Triclinic Mg2Cd3Hg3Se2Te6 from first principles

This crystal was modelled from MgCd3SeTe3 (Cm; itself made from CdTe by substitution) by replacing 50% of the Cd by Hg in an ordered pattern.

We optimised the atoms and lattice with plane-wave r2SCAN in VASP. We then ran the hybrid HSE06 (VASP) on the result. For comparison we relaxed it with PBEsol (VASP).

Computing times, on virtual CPUs of a shared Intel Xeon server
Method | k-points | One run
r2SCAN (VASP) | 4×4×4 | not given
r2SCAN (GPAW) | 4×4×4 | 38 min on 8 CPUs
PBEsol (VASP) | 4×4×4 | not given
HSE06 (VASP) | 2×2×2 | not given
One run is the wall time to compute the 16-atom cell from scratch, at fixed geometry with those k-points, plus any analysis of its bands, orbitals and charges, which differs between methods.

Spin-orbit coupling is left out of the properties listed below, though the crystal holds Hg and Te.

The crystal is triclinic, P1 (No. 1), with a = 8.729 Å, b = 8.730 Å, c = 9.084 Å, α = 105.0°, β = 104.9°, γ = 117.3°. Its sites are Mg (0.338, 0.332, 0.165), (0.835, 0.834, 0.666); Se (0.644, 0.021, 0.167), (0.146, 0.522, 0.666); Cd (0.821, 0.840, 0.169), (0.418, 0.903, 0.840), (0.923, 0.423, 0.824); Hg (0.327, 0.337, 0.670), (0.920, 0.409, 0.334), (0.418, 0.922, 0.332); Te (0.729, 0.601, 0.336), (0.229, 0.097, 0.836), (0.150, 0.518, 0.162), (0.650, 0.022, 0.668), (0.223, 0.107, 0.331), (0.729, 0.610, 0.835).

Band gap (eV): r2SCAN gives 0.55, HSE06 gives 0.96, PBEsol gives 0.13
Formation energy (eV/atom): r2SCAN gives −0.561, PBEsol gives −0.412
Volume per atom (Å³): r2SCAN gives 33.40, PBEsol gives 32.64
Harmonic-mean electron mass (m_e): r2SCAN gives 0.067

In r2SCAN the gap is direct in this ordered cell; the valence edge is mainly Te p.

At 0 K, the machine-learned potential PET-MAD-S 1.6+D3(BJ) finds no imaginary vibration in a supercell of 64 atoms.